Relaxed structures from a DFT study of interstitial Cr in ZrO2 (Pca21)

They can include metastable forms and reference structures, such as a clean host or a free molecule. Learned potentials proposed many of the starting structures, and made any amorphous part.

A periodic cell (CrO64Zr32, charge +4, atomic moments summing to 1.8 μB), relaxed in r2SCAN:
97
Lattice="10.5722 0 0 5.2861 -10.1442 0 5.2861 0 -10.1948" pbc="T T T"
Zr 16.514 -8.918 -10.151
Zr 13.47 -1.244 -10.175
Zr 10.685 -8.925 -10.127
Zr 8.027 -1.386 -10.145
Cr 13.838 -8.715 -9.985
O 12.515 -9.835 -9.116
O 14.975 -9.876 -9.007
O 12.011 -5.2 -8.906
O 17.317 -5.148 -8.9
O 14.663 -4.937 -8.924
O 9.381 -4.835 -8.905
O 12.298 -0.07 -8.866
O 20.196 -10.079 -8.833
O 13.902 -7.44 -8.647
O 6.194 -2.611 -8.628
O 8.714 -7.305 -8.498
O 11.36 -2.791 -8.452
O 16.734 -7.835 -8.395
O 14.026 -2.303 -8.403
O 8.713 -2.158 -8.39
O 11.313 -7.878 -8.286
Zr 15.746 -6.237 -7.659
Zr 10.382 -6.242 -7.637
Zr 7.808 -3.851 -7.639
Zr 13.033 -3.872 -7.605
Zr 10.474 -1.174 -7.644
Zr 18.468 -8.865 -7.487
Zr 5.11 -1.32 -7.494
Zr 13.04 -8.756 -7.255
O 14.391 -10.044 -6.379
O 6.467 -5.264 -6.371
O 11.755 -5.268 -6.35
O 14.439 -4.923 -6.374
O 11.742 -0.151 -6.355
O 6.456 -0.102 -6.429
O 9.088 -10.047 -6.265
O 9.09 -4.909 -6.347
O 14.844 -7.467 -6.148
O 7.065 -2.808 -5.959
O 9.677 -7.39 -5.939
O 12.433 -2.884 -5.862
O 9.794 -2.257 -5.912
O 17.644 -7.898 -5.808
O 4.469 -2.276 -5.803
O 12.312 -7.879 -5.621
Zr 15.94 -8.969 -5.133
Zr 8.061 -6.255 -5.063
Zr 13.351 -6.193 -5.063
Zr 5.421 -3.926 -5.077
Zr 10.67 -3.894 -5.09
Zr 8.058 -1.235 -5.118
Zr 10.609 -8.989 -5.029
Zr 13.29 -1.249 -5.044
O 6.656 -0.227 -3.861
O 14.599 -9.978 -3.836
O 11.942 -5.304 -3.8
O 6.681 -5.239 -3.818
O 9.338 -4.938 -3.812
O 14.599 -4.9 -3.828
O 11.913 -0.199 -3.846
O 9.279 -9.99 -3.731
O 13.975 -7.3 -3.372
O 8.644 -2.229 -3.368
O 5.978 -7.934 -3.327
O 8.638 -7.305 -3.288
O 5.991 -2.865 -3.297
O 11.285 -2.864 -3.341
O 3.348 -2.216 -3.265
O 11.233 -8.023 -3.202
Zr 7.675 -8.999 -2.669
Zr 13.079 -9 -2.635
Zr 10.414 -6.306 -2.551
Zr 7.768 -3.863 -2.583
Zr 13.014 -3.912 -2.593
Zr 10.397 -1.179 -2.55
Zr 5.108 -6.259 -2.545
Zr 5.122 -1.216 -2.535
O 11.769 -5.296 -1.251
O 6.515 -5.23 -1.282
O 9.187 -4.877 -1.299
O 3.871 -4.843 -1.285
O 6.557 -0.225 -1.275
O 1.129 -0.134 -1.268
O 8.967 -9.901 -1.169
O 14.405 -9.939 -1.233
O 12.639 -7.84 -0.875
O 12.46 -2.915 -0.85
O 7.23 -2.886 -0.758
O 9.851 -2.235 -0.811
O 7.258 -7.875 -0.749
O 4.651 -7.21 -0.733
O 4.543 -2.147 -0.727
O 9.797 -7.427 -0.628
Zr 13.43 -6.164 -0.002
Zr 8.055 -5.992 -0.048
Zr 10.756 -3.881 -0.032
Zr 5.454 -3.835 -0.016

A periodic cell (CrO64Zr32, charge +2, atomic moments summing to 1.8 μB), relaxed in r2SCAN:
97
Lattice="10.5722 0 0 5.2861 -10.1442 0 5.2861 0 -10.1948" pbc="T T T"
Zr 16.316 -8.976 -10.191
Zr 10.716 -8.933 -10.16
Zr 8.107 -1.284 -10.184
Zr 13.448 -1.219 -10.192
Cr 13.821 -8.69 -9.956
O 12.402 -9.945 -9.067
O 14.896 -9.971 -8.949
O 20.108 -10.036 -8.864
O 11.989 -5.234 -8.906
O 17.292 -5.207 -8.908
O 9.357 -4.857 -8.912
O 14.646 -4.887 -8.914
O 12.198 -0.138 -8.892
O 13.87 -7.331 -8.493
O 6.081 -2.756 -8.477
O 16.658 -7.9 -8.39
O 8.662 -7.271 -8.416
O 11.311 -2.851 -8.401
O 8.671 -2.184 -8.383
O 13.952 -2.24 -8.359
O 11.255 -7.916 -8.289
Zr 15.714 -6.259 -7.674
Zr 18.407 -8.922 -7.577
Zr 10.388 -6.238 -7.636
Zr 7.783 -3.874 -7.648
Zr 13.034 -3.887 -7.623
Zr 10.452 -1.194 -7.632
Zr 5.082 -1.281 -7.532
Zr 13.013 -8.832 -7.36
O 14.397 -10.012 -6.358
O 6.476 -5.279 -6.373
O 9.113 -4.888 -6.354
O 14.438 -4.899 -6.369
O 11.759 -0.175 -6.361
O 6.45 -0.147 -6.402
O 9.097 -10 -6.304
O 11.776 -5.269 -6.349
O 15.005 -7.362 -5.984
O 7.146 -2.86 -5.877
O 7.164 -7.946 -5.806
O 9.789 -7.299 -5.845
O 12.47 -2.895 -5.828
O 4.519 -2.234 -5.793
O 9.828 -2.225 -5.846
O 12.401 -7.915 -5.654
Zr 15.974 -8.964 -5.128
Zr 8.072 -6.257 -5.087
Zr 13.373 -6.207 -5.064
Zr 5.439 -3.925 -5.087
Zr 10.697 -3.898 -5.087
Zr 8.069 -1.221 -5.094
Zr 13.32 -1.223 -5.066
Zr 10.647 -8.968 -5.044
O 9.3 -9.98 -3.78
O 14.617 -9.962 -3.824
O 11.961 -5.29 -3.798
O 6.694 -5.247 -3.819
O 9.339 -4.912 -3.813
O 14.623 -4.894 -3.818
O 6.676 -0.204 -3.849
O 11.941 -0.204 -3.838
O 5.978 -7.941 -3.329
O 8.642 -7.283 -3.284
O 13.949 -7.272 -3.306
O 5.995 -2.865 -3.287
O 11.276 -2.877 -3.294
O 3.341 -2.204 -3.257
O 8.636 -2.195 -3.3
O 11.241 -8.007 -3.199
Zr 7.705 -8.981 -2.646
Zr 13.076 -8.982 -2.599
Zr 7.765 -3.868 -2.564
Zr 13.03 -3.903 -2.563
Zr 5.124 -1.196 -2.552
Zr 5.122 -6.263 -2.534
Zr 10.403 -6.283 -2.544
Zr 10.409 -1.173 -2.543
O 11.777 -5.289 -1.253
O 6.503 -5.216 -1.283
O 3.862 -4.866 -1.275
O 9.184 -4.863 -1.296
O 1.192 -0.158 -1.275
O 6.576 -0.248 -1.288
O 9.073 -9.905 -1.236
O 14.445 -9.93 -1.245
O 12.599 -7.902 -0.805
O 7.187 -7.842 -0.82
O 1.923 -2.905 -0.774
O 9.88 -2.203 -0.757
O 4.619 -7.22 -0.71
O 7.252 -2.901 -0.715
O 4.595 -2.168 -0.738
O 9.794 -7.349 -0.627
Zr 13.399 -6.215 0
Zr 8.074 -6.077 -0.036
Zr 5.451 -3.865 -0.004
Zr 10.75 -3.887 -0.02

A periodic cell (CrO64Zr32, charge +2, atomic moments summing to 3.4 μB), relaxed in r2SCAN:
97
Lattice="10.5722 0 0 5.2861 -10.1442 0 5.2861 0 -10.1948" pbc="T T T"
Zr 16.365 -8.959 -10.19
Zr 10.693 -8.944 -10.166
Zr 18.705 -6.2 -10.193
Zr 10.714 -3.831 -10.192
Zr 8.054 -1.258 -10.155
Cr 13.864 -8.602 -10.009
O 19.956 -9.962 -8.892
O 14.707 -9.935 -8.908
O 17.288 -5.255 -8.92
O 11.983 -5.207 -8.907
O 9.359 -4.869 -8.915
O 14.627 -4.885 -8.923
O 12.084 -0.17 -8.9
O 6.703 -0.233 -8.847
O 13.85 -7.34 -8.519
O 11.265 -7.962 -8.351
O 16.638 -7.935 -8.378
O 8.654 -7.263 -8.391
O 6.013 -2.89 -8.381
O 11.293 -2.847 -8.375
O 8.65 -2.201 -8.374
O 13.946 -2.203 -8.367
Zr 15.7 -6.264 -7.675
Zr 18.399 -8.947 -7.586
Zr 10.398 -6.259 -7.639
Zr 7.765 -3.901 -7.637
Zr 13.046 -3.853 -7.611
Zr 5.123 -1.209 -7.629
Zr 10.421 -1.189 -7.625
Zr 12.963 -8.993 -7.484
O 6.481 -5.29 -6.383
O 11.782 -5.266 -6.364
O 9.135 -4.902 -6.364
O 14.432 -4.907 -6.385
O 11.773 -0.186 -6.367
O 9.138 -9.984 -6.327
O 14.401 -10.006 -6.345
O 6.461 -0.192 -6.312
O 15.079 -7.324 -5.948
O 7.207 -7.967 -5.791
O 12.45 -7.946 -5.768
O 9.831 -7.288 -5.841
O 7.21 -2.904 -5.82
O 12.493 -2.897 -5.809
O 4.557 -2.222 -5.82
O 9.85 -2.215 -5.834
Zr 15.992 -8.964 -5.131
Zr 8.082 -6.259 -5.095
Zr 13.375 -6.241 -5.102
Zr 5.435 -3.907 -5.117
Zr 10.712 -3.903 -5.091
Zr 8.076 -1.222 -5.07
Zr 13.371 -1.216 -5.091
Zr 10.689 -8.96 -5.044
O 9.326 -9.971 -3.779
O 14.647 -9.965 -3.818
O 6.696 -5.254 -3.824
O 11.981 -5.283 -3.817
O 9.341 -4.897 -3.82
O 14.629 -4.89 -3.831
O 6.704 -0.192 -3.81
O 11.971 -0.211 -3.834
O 5.988 -7.941 -3.326
O 8.662 -7.275 -3.289
O 13.957 -7.271 -3.321
O 5.996 -2.855 -3.29
O 11.279 -2.888 -3.274
O 3.356 -2.194 -3.259
O 8.654 -2.178 -3.259
O 11.286 -7.977 -3.226
Zr 7.716 -8.96 -2.663
Zr 13.107 -8.981 -2.606
Zr 5.126 -6.253 -2.553
Zr 7.757 -3.861 -2.591
Zr 13.041 -3.902 -2.576
Zr 10.419 -6.271 -2.547
Zr 5.126 -1.196 -2.545
Zr 10.435 -1.177 -2.537
O 14.454 -9.944 -1.261
O 11.806 -5.272 -1.267
O 6.493 -5.191 -1.287
O 3.874 -4.847 -1.276
O 9.184 -4.816 -1.303
O 6.58 -0.229 -1.283
O 1.224 -0.12 -1.254
O 9.089 -9.86 -1.217
O 12.606 -7.921 -0.78
O 7.188 -7.788 -0.822
O 1.93 -2.889 -0.753
O 9.876 -7.261 -0.668
O 4.605 -7.232 -0.73
O 7.24 -2.897 -0.713
O 9.905 -2.169 -0.705
O 4.579 -2.128 -0.715
Zr 8.049 -5.987 -0.045
Zr 10.76 -3.888 -0.003
Zr 8.143 -1.217 -0.002

A periodic cell (CrO64Zr32), relaxed in r2SCAN:
97
Lattice="10.5722 0 0 5.2861 -10.1442 0 5.2861 0 -10.1948" pbc="T T T"
Zr 16.192 -8.987 -10.16
Zr 10.73 -8.932 -10.177
Zr 13.336 -6.166 -10.192
Zr 10.724 -3.875 -10.183
Zr 8.108 -1.265 -10.187
Cr 13.767 -8.673 -9.977
O 12.277 -10.061 -9.053
O 14.796 -9.977 -8.884
O 20.044 -9.997 -8.88
O 11.973 -5.237 -8.885
O 17.279 -5.216 -8.906
O 9.345 -4.869 -8.907
O 14.644 -4.846 -8.899
O 12.128 -0.18 -8.874
O 13.96 -7.29 -8.457
O 6.07 -2.773 -8.458
O 16.646 -7.907 -8.382
O 8.654 -7.268 -8.4
O 11.305 -2.858 -8.381
O 8.675 -2.207 -8.38
O 13.948 -2.208 -8.351
O 11.269 -7.907 -8.342
Zr 15.703 -6.248 -7.665
Zr 18.388 -8.938 -7.61
Zr 10.399 -6.244 -7.638
Zr 7.776 -3.884 -7.642
Zr 13.045 -3.877 -7.626
Zr 5.103 -1.235 -7.577
Zr 10.446 -1.187 -7.623
Zr 13.067 -8.911 -7.51
O 6.485 -5.259 -6.36
O 9.124 -4.883 -6.35
O 14.432 -4.891 -6.358
O 6.482 -0.169 -6.395
O 9.126 -9.974 -6.327
O 14.432 -9.998 -6.329
O 11.78 -5.257 -6.349
O 11.787 -0.183 -6.348
O 15.083 -7.317 -5.921
O 7.184 -2.866 -5.854
O 7.196 -7.944 -5.834
O 9.825 -7.277 -5.839
O 12.493 -2.883 -5.816
O 4.554 -2.218 -5.827
O 9.847 -2.219 -5.825
O 12.448 -7.919 -5.733
Zr 10.697 -8.957 -5.074
Zr 16.007 -8.96 -5.111
Zr 8.079 -6.263 -5.087
Zr 13.378 -6.239 -5.076
Zr 5.445 -3.908 -5.077
Zr 10.719 -3.9 -5.081
Zr 8.083 -1.205 -5.084
Zr 13.354 -1.196 -5.07
O 9.353 -9.982 -3.801
O 14.635 -9.962 -3.808
O 11.986 -5.278 -3.802
O 6.717 -5.245 -3.807
O 9.352 -4.905 -3.807
O 14.652 -4.905 -3.807
O 6.702 -0.19 -3.838
O 11.978 -0.203 -3.816
O 5.979 -7.933 -3.359
O 8.65 -7.292 -3.315
O 13.942 -7.272 -3.293
O 6.007 -2.856 -3.292
O 11.274 -2.883 -3.285
O 3.358 -2.221 -3.285
O 8.636 -2.195 -3.282
O 11.264 -7.982 -3.244
Zr 13.067 -8.97 -2.572
Zr 13.04 -3.905 -2.562
Zr 10.417 -1.174 -2.55
Zr 7.734 -8.965 -2.546
Zr 5.138 -6.276 -2.526
Zr 10.379 -6.295 -2.531
Zr 7.765 -3.873 -2.538
Zr 5.125 -1.185 -2.543
O 11.762 -5.284 -1.255
O 6.466 -5.184 -1.275
O 3.832 -4.881 -1.265
O 9.165 -4.877 -1.279
O 1.178 -0.165 -1.282
O 6.568 -0.244 -1.282
O 9.127 -9.969 -1.228
O 14.441 -9.934 -1.249
O 7.081 -7.774 -0.924
O 12.542 -7.907 -0.799
O 12.478 -2.892 -0.785
O 4.59 -2.209 -0.752
O 9.761 -7.359 -0.726
O 4.564 -7.237 -0.719
O 7.246 -2.889 -0.702
O 9.867 -2.193 -0.744
Zr 13.37 -6.24 -0.004
Zr 10.731 -3.888 -0.023
Zr 8.133 -1.196 0.001

A periodic cell (CrO64Zr32, atomic moments summing to 1.6 μB), relaxed in r2SCAN:
97
Lattice="10.5722 0 0 5.2861 -10.1442 0 5.2861 0 -10.1948" pbc="T T T"
Zr 16.213 -8.969 -10.157
Zr 10.765 -8.949 -10.156
Zr 10.719 -3.851 -10.184
Zr 8.077 -1.206 -10.161
Cr 13.792 -8.588 -10.027
O 14.66 -9.967 -8.903
O 19.929 -9.948 -8.904
O 17.276 -5.269 -8.918
O 11.973 -5.24 -8.898
O 9.349 -4.876 -8.914
O 14.628 -4.854 -8.913
O 12.052 -0.212 -8.875
O 6.643 -0.315 -8.848
O 13.891 -7.301 -8.481
O 8.639 -7.257 -8.376
O 11.285 -2.871 -8.358
O 8.655 -2.221 -8.372
O 13.932 -2.197 -8.36
O 11.249 -7.968 -8.343
O 16.613 -7.948 -8.348
O 5.995 -2.921 -8.346
Zr 15.687 -6.256 -7.671
Zr 13.006 -9.014 -7.589
Zr 18.381 -8.961 -7.616
Zr 10.405 -6.254 -7.643
Zr 7.762 -3.905 -7.641
Zr 13.045 -3.871 -7.628
Zr 5.11 -1.206 -7.636
Zr 10.419 -1.185 -7.631
O 6.487 -5.285 -6.372
O 11.782 -5.261 -6.355
O 9.14 -4.896 -6.365
O 14.429 -4.902 -6.373
O 11.792 -0.197 -6.359
O 9.15 -9.979 -6.346
O 14.431 -9.994 -6.347
O 6.486 -0.203 -6.326
O 15.115 -7.299 -5.907
O 7.227 -7.971 -5.802
O 12.48 -7.936 -5.794
O 9.847 -7.276 -5.837
O 7.227 -2.905 -5.806
O 12.509 -2.894 -5.807
O 4.57 -2.219 -5.805
O 9.862 -2.208 -5.821
Zr 10.731 -8.954 -5.078
Zr 16.006 -8.968 -5.133
Zr 8.089 -6.259 -5.102
Zr 13.381 -6.255 -5.094
Zr 5.447 -3.905 -5.098
Zr 10.726 -3.895 -5.09
Zr 8.086 -1.204 -5.078
Zr 13.382 -1.204 -5.091
O 9.356 -9.965 -3.808
O 14.652 -9.96 -3.818
O 6.723 -5.25 -3.812
O 12.004 -5.262 -3.812
O 9.355 -4.89 -3.822
O 14.657 -4.893 -3.812
O 6.718 -0.179 -3.81
O 11.985 -0.205 -3.829
O 5.988 -7.936 -3.358
O 11.296 -7.954 -3.266
O 8.67 -7.27 -3.311
O 13.955 -7.266 -3.297
O 11.28 -2.881 -3.271
O 6.003 -2.847 -3.285
O 3.358 -2.192 -3.263
O 8.652 -2.175 -3.257
Zr 13.089 -8.966 -2.568
Zr 7.734 -8.945 -2.64
Zr 7.761 -3.858 -2.561
Zr 13.052 -3.89 -2.555
Zr 5.146 -6.265 -2.531
Zr 10.415 -6.262 -2.544
Zr 5.132 -1.175 -2.541
Zr 10.432 -1.167 -2.538
O 14.462 -9.94 -1.267
O 11.795 -5.26 -1.264
O 6.483 -5.172 -1.28
O 3.859 -4.866 -1.268
O 9.186 -4.81 -1.299
O 6.566 -0.227 -1.28
O 1.237 -0.138 -1.272
O 9.119 -9.892 -1.242
O 7.123 -7.762 -0.931
O 12.561 -7.91 -0.788
O 9.834 -7.259 -0.724
O 4.586 -7.245 -0.716
O 1.922 -2.878 -0.743
O 7.239 -2.879 -0.702
O 4.578 -2.161 -0.729
O 9.896 -2.159 -0.7
Zr 13.395 -6.236 -0.006
Zr 8.081 -6.081 -0.028
Zr 10.75 -3.874 -0.002
Zr 8.126 -1.181 -0.005

A periodic cell (CrO64Zr32, atomic moments summing to 3.3 μB), relaxed in r2SCAN:
97
Lattice="10.5722 0 0 5.2861 -10.1442 0 5.2861 0 -10.1948" pbc="T T T"
Zr 10.764 -8.95 -10.162
Zr 10.724 -3.854 -10.188
Zr 8.099 -1.203 -10.171
Cr 13.71 -8.588 -10.039
O 14.665 -9.963 -8.926
O 19.927 -9.947 -8.911
O 17.271 -5.26 -8.924
O 11.961 -5.243 -8.899
O 9.34 -4.869 -8.917
O 14.62 -4.838 -8.913
O 12.041 -0.203 -8.907
O 6.661 -0.29 -8.84
O 16.606 -7.96 -8.368
O 13.901 -7.256 -8.37
O 8.628 -7.243 -8.365
O 11.286 -2.873 -8.355
O 8.65 -2.214 -8.365
O 11.232 -7.964 -8.325
O 5.993 -2.913 -8.35
O 13.925 -2.185 -8.346
Zr 15.678 -6.27 -7.673
Zr 18.373 -8.958 -7.633
Zr 10.396 -6.24 -7.643
Zr 7.757 -3.904 -7.645
Zr 13.046 -3.88 -7.631
Zr 5.113 -1.201 -7.641
Zr 10.412 -1.189 -7.641
Zr 12.969 -8.981 -7.547
O 9.144 -9.973 -6.356
O 14.414 -9.989 -6.363
O 6.501 -5.285 -6.368
O 11.792 -5.266 -6.357
O 9.146 -4.886 -6.365
O 14.444 -4.878 -6.359
O 11.788 -0.197 -6.378
O 6.472 -0.188 -6.319
O 15.122 -7.287 -5.871
O 7.229 -7.978 -5.805
O 12.476 -7.944 -5.768
O 9.85 -7.266 -5.827
O 7.224 -2.899 -5.81
O 12.506 -2.901 -5.805
O 4.578 -2.207 -5.803
O 9.867 -2.198 -5.813
Zr 16.003 -8.968 -5.142
Zr 10.71 -8.947 -5.066
Zr 8.088 -6.258 -5.105
Zr 13.393 -6.244 -5.092
Zr 5.452 -3.907 -5.1
Zr 10.727 -3.899 -5.089
Zr 8.087 -1.207 -5.082
Zr 13.384 -1.214 -5.108
O 9.337 -9.972 -3.829
O 14.647 -9.959 -3.826
O 6.719 -5.263 -3.812
O 11.997 -5.27 -3.813
O 9.349 -4.895 -3.823
O 14.657 -4.899 -3.809
O 6.711 -0.185 -3.816
O 11.976 -0.218 -3.844
O 5.99 -7.95 -3.36
O 8.668 -7.282 -3.304
O 13.952 -7.262 -3.283
O 6.006 -2.869 -3.276
O 11.277 -2.891 -3.264
O 3.36 -2.196 -3.27
O 8.649 -2.172 -3.255
O 11.285 -7.971 -3.238
Zr 7.733 -8.973 -2.659
Zr 13.094 -8.971 -2.578
Zr 7.762 -3.864 -2.563
Zr 13.052 -3.894 -2.555
Zr 5.135 -1.174 -2.554
Zr 5.15 -6.273 -2.524
Zr 10.41 -6.263 -2.539
Zr 10.431 -1.175 -2.542
O 9.193 -9.918 -1.299
O 14.479 -9.938 -1.276
O 11.806 -5.27 -1.269
O 6.49 -5.175 -1.283
O 3.869 -4.863 -1.269
O 9.196 -4.811 -1.303
O 1.256 -0.155 -1.276
O 6.593 -0.235 -1.29
O 7.1 -7.761 -0.949
O 12.567 -7.931 -0.77
O 4.581 -7.239 -0.702
O 9.846 -7.245 -0.681
O 1.934 -2.885 -0.738
O 7.249 -2.888 -0.694
O 4.593 -2.157 -0.722
O 9.904 -2.157 -0.698
Zr 10.936 -8.977 -0.005
Zr 13.394 -6.23 -0.005
Zr 8.087 -6.071 -0.018
Zr 10.761 -3.879 -0.007
Zr 8.135 -1.187 -0.008

A periodic cell (CrO64Zr32, charge +6), relaxed in r2SCAN:
97
Lattice="10.5722 0 0 5.2861 -10.1442 0 5.2861 0 -10.1948" pbc="T T T"
Zr 18.649 -6.317 -10.174
Zr 10.754 -3.881 -10.186
Zr 13.401 -1.23 -10.162
O 19.518 -9.496 -8.966
O 14.46 -9.922 -8.892
O 17.33 -5.32 -8.866
O 11.999 -5.237 -8.922
O 9.337 -4.897 -8.909
O 14.643 -4.819 -8.921
O 11.8 -0.263 -8.916
O 5.81 -0.142 -8.823
O 16.461 -7.844 -8.552
O 6.085 -2.969 -8.505
O 8.612 -2.239 -8.514
O 11.328 -7.919 -8.374
O 13.898 -7.163 -8.443
O 11.287 -2.873 -8.415
O 14.044 -2.09 -8.345
O 8.765 -7.379 -8.215
Cr 9.975 -8.965 -7.683
Zr 15.659 -6.152 -7.663
Zr 10.47 -6.066 -7.659
Zr 7.801 -3.914 -7.665
Zr 13.045 -3.81 -7.673
Zr 17.81 -8.955 -7.607
Zr 10.264 -1.225 -7.632
Zr 13.257 -8.695 -7.305
Zr 5.315 -1.583 -7.348
O 9.005 -9.888 -6.567
O 11.371 -9.822 -6.562
O 11.79 -5.211 -6.336
O 6.485 -5.142 -6.329
O 9.131 -5.018 -6.344
O 14.438 -4.879 -6.34
O 11.49 -0.075 -6.305
O 9.927 -7.58 -6.229
O 8.887 -0.011 -6.249
O 14.911 -7.509 -6.141
O 6.913 -2.537 -6.148
O 12.379 -2.805 -5.991
O 9.658 -2.42 -5.969
O 17.578 -7.82 -5.887
O 12.431 -7.816 -5.651
O 4.392 -2.239 -5.671
Zr 8.04 -6.273 -5.102
Zr 10.734 -3.885 -5.08
Zr 13.416 -6.194 -5.045
Zr 5.446 -3.899 -5.023
Zr 15.901 -8.872 -4.905
Zr 8.123 -1.382 -4.888
Zr 10.694 -8.782 -4.755
Zr 13.193 -1.444 -4.78
O 9.386 -10.122 -3.861
O 6.777 -0.102 -3.891
O 6.781 -5.244 -3.806
O 12.042 -5.233 -3.771
O 9.393 -4.976 -3.805
O 14.717 -4.938 -3.764
O 14.714 -10.107 -3.707
O 9.003 -7.523 -3.68
O 12.044 -0.072 -3.744
O 11.616 -2.661 -3.564
O 14.207 -7.451 -3.477
O 6.323 -2.736 -3.484
O 6.216 -7.84 -3.304
O 8.945 -2.402 -3.331
O 3.551 -2.338 -3.189
O 11.493 -7.895 -3.115
Zr 7.911 -8.943 -2.575
Zr 5.255 -1.207 -2.585
Zr 13.181 -8.985 -2.497
Zr 5.194 -6.264 -2.491
Zr 10.46 -6.241 -2.506
Zr 13.124 -3.962 -2.472
Zr 7.849 -3.932 -2.504
Zr 10.54 -1.252 -2.459
O 9.26 -9.989 -1.323
O 6.545 -5.227 -1.263
O 9.212 -4.922 -1.268
O 6.611 -0.225 -1.303
O 14.56 -10.013 -1.204
O 11.846 -5.31 -1.23
O 3.888 -4.935 -1.226
O 1.384 -0.212 -1.216
O 9.77 -7.35 -0.876
O 12.443 -2.845 -0.856
O 7.205 -7.894 -0.833
O 4.533 -7.297 -0.768
O 7.228 -2.858 -0.757
O 9.831 -2.267 -0.776
O 4.601 -2.208 -0.781
O 12.529 -8.004 -0.695
Zr 5.552 -8.95 -0.201
Zr 10.706 -9.012 -0.084
Zr 2.933 -1.247 -0.08
Zr 8.117 -6.237 -0.011
Zr 10.764 -3.914 -0.028

A periodic cell (CrO64Zr32, charge +6, atomic moments summing to 1.8 μB), relaxed in r2SCAN:
97
Lattice="10.5722 0 0 5.2861 -10.1442 0 5.2861 0 -10.1948" pbc="T T T"
Zr 10.68 -8.962 -10.185
Zr 18.725 -6.156 -10.189
Zr 7.994 -1.379 -10.191
Zr 13.511 -1.276 -10.175
Cr 13.942 -8.693 -9.906
O 12.551 -9.766 -9.127
O 14.95 -9.676 -8.883
O 11.972 -5.201 -8.878
O 17.328 -5.145 -8.891
O 14.656 -4.946 -8.914
O 9.35 -4.804 -8.897
O 12.242 -0.118 -8.871
O 20.193 -10.066 -8.825
O 13.761 -7.377 -8.589
O 6.178 -2.615 -8.62
O 8.797 -7.346 -8.467
O 16.824 -7.801 -8.443
O 11.336 -2.826 -8.41
O 14.019 -2.287 -8.379
O 8.695 -2.067 -8.392
O 11.209 -7.865 -8.299
Zr 15.768 -6.231 -7.649
Zr 10.359 -6.114 -7.584
Zr 13.053 -3.87 -7.587
Zr 7.787 -3.805 -7.645
Zr 10.48 -1.23 -7.578
Zr 18.45 -8.931 -7.48
Zr 5.116 -1.32 -7.467
Zr 13.086 -8.788 -7.18
O 6.483 -5.256 -6.367
O 14.464 -4.926 -6.366
O 6.457 -0.074 -6.435
O 14.406 -10.065 -6.342
O 11.779 -5.258 -6.329
O 9.092 -4.875 -6.342
O 11.757 -0.144 -6.344
O 9.095 -10.034 -6.235
O 14.857 -7.49 -6.165
O 7.057 -2.788 -5.963
O 9.733 -7.331 -5.892
O 12.44 -2.872 -5.854
O 9.799 -2.266 -5.898
O 17.664 -7.896 -5.82
O 4.478 -2.268 -5.772
O 12.336 -7.884 -5.583
Zr 15.97 -8.96 -5.101
Zr 8.068 -6.255 -5.059
Zr 13.381 -6.189 -5.056
Zr 5.435 -3.929 -5.067
Zr 10.691 -3.889 -5.064
Zr 8.052 -1.245 -5.085
Zr 10.606 -8.965 -5
Zr 13.309 -1.253 -5.008
O 6.664 -0.216 -3.865
O 14.616 -9.986 -3.83
O 11.95 -5.315 -3.795
O 6.692 -5.246 -3.807
O 9.343 -4.925 -3.809
O 14.608 -4.896 -3.816
O 11.934 -0.189 -3.825
O 9.295 -9.989 -3.698
O 14.01 -7.305 -3.38
O 6.014 -7.94 -3.299
O 8.661 -7.303 -3.258
O 6.017 -2.87 -3.283
O 11.314 -2.869 -3.332
O 8.658 -2.233 -3.348
O 3.363 -2.212 -3.222
O 11.243 -8.037 -3.138
Zr 13.113 -9.001 -2.657
Zr 7.709 -8.996 -2.629
Zr 10.436 -6.278 -2.577
Zr 7.787 -3.877 -2.566
Zr 13.033 -3.922 -2.587
Zr 10.414 -1.191 -2.559
Zr 5.125 -6.257 -2.538
Zr 5.149 -1.224 -2.539
O 6.508 -5.23 -1.27
O 9.194 -4.932 -1.288
O 3.88 -4.849 -1.27
O 6.631 -0.267 -1.288
O 1.183 -0.189 -1.253
O 14.451 -9.947 -1.241
O 11.783 -5.335 -1.237
O 9.047 -9.869 -1.103
O 12.672 -7.861 -0.862
O 12.478 -2.96 -0.823
O 9.864 -2.261 -0.819
O 7.283 -7.913 -0.692
O 4.658 -7.219 -0.722
O 7.251 -2.92 -0.713
O 4.553 -2.11 -0.696
O 9.76 -7.485 -0.518
Zr 11.306 -8.965 -0.001
Zr 8 -5.985 -0.017
Zr 10.753 -3.911 -0.02
Zr 5.451 -3.822 -0.01
